Relaxed structures: CrVO4

In CrVO4, every V atom was replaced by P, As, Nb or Sb. Each began in the structure of CrVO4, and the atoms and the lattice relaxed within its symmetry.

CrVO4 (Cmcm), spin-polarized, not the ground state, relaxed in r2SCAN (VASP):
{"group": "Cmcm", "cell": {"a": 5.56, "b": 8.246, "c": 6.038}, "sites": [["Cr", "4a", 0, 0, 0], ["O", "8f", 0, 0.2358, 0.5296], ["O", "8g", 0.2339, 0.0208, 0.25], ["V", "4c", 0, 0.3564, 0.75]]}

CrPO4 (Cmcm), spin-polarized, not the ground state, relaxed in r2SCAN (VASP):
{"group": "Cmcm", "cell": {"a": 5.169, "b": 7.775, "c": 6.146}, "sites": [["Cr", "4a", 0, 0, 0], ["O", "8f", 0, 0.2462, 0.5435], ["O", "8g", 0.2458, 0.4699, 0.75], ["P", "4c", 0, 0.3497, 0.75]]}

CrPO4 (Cmcm), spin-polarized, not the ground state, relaxed in PBEsol (VASP):
{"group": "Cmcm", "cell": {"a": 5.155, "b": 7.782, "c": 6.126}, "sites": [["Cr", "4a", 0, 0, 0], ["O", "8f", 0, 0.2449, 0.541], ["O", "8g", 0.2476, 0.4704, 0.75], ["P", "4c", 0, 0.3486, 0.75]]}

CrAsO4 (Cmcm), spin-polarized, not the ground state, relaxed in PBEsol (VASP):
{"group": "Cmcm", "cell": {"a": 5.365, "b": 8.106, "c": 6.108}, "sites": [["As", "4c", 0, 0.3461, 0.75], ["Cr", "4a", 0, 0, 0], ["O", "8f", 0, 0.2377, 0.5149], ["O", "8g", 0.2426, 0.0178, 0.25]]}

CrNbO4 (Cmcm), spin-polarized, not the ground state, relaxed in PBEsol (VASP):
{"group": "Cmcm", "cell": {"a": 5.667, "b": 8.711, "c": 6.015}, "sites": [["Cr", "4a", 0, 0, 0], ["Nb", "4c", 0, 0.3491, 0.75], ["O", "8f", 0, 0.2218, 0.5153], ["O", "8g", 0.2296, 0.017, 0.25]]}

CrSbO4 (Cmcm), spin-polarized, not the ground state, relaxed in PBEsol (VASP):
{"group": "Cmcm", "cell": {"a": 5.396, "b": 8.958, "c": 5.967}, "sites": [["Cr", "4a", 0, 0, 0], ["O", "8f", 0, 0.2135, 0.0109], ["O", "8g", 0.2422, 0.0085, 0.25], ["Sb", "4c", 0, 0.3345, 0.75]]}

CrNbO4 (Cmcm), held on the lattice of CrVO4, spin-polarized, relaxed in r2SCAN (VASP):
{"group": "Cmcm", "cell": {"a": 5.56, "b": 8.245, "c": 6.038}, "sites": [["Cr", "4a", 0, 0, 0], ["Nb", "4c", 0, 0.354, 0.75], ["O", "8f", 0, 0.234, 0.5016], ["O", "8g", 0.2312, 0.004, 0.25]]}

CrNbO4 (Cmcm), held on the lattice of CrVO4, spin-polarized, relaxed in PBEsol (VASP):
{"group": "Cmcm", "cell": {"a": 5.533, "b": 8.222, "c": 5.998}, "sites": [["Cr", "4a", 0, 0, 0], ["Nb", "4c", 0, 0.3535, 0.75], ["O", "8f", 0, 0.2323, 0.5003], ["O", "8g", 0.2301, 0.0038, 0.25]]}
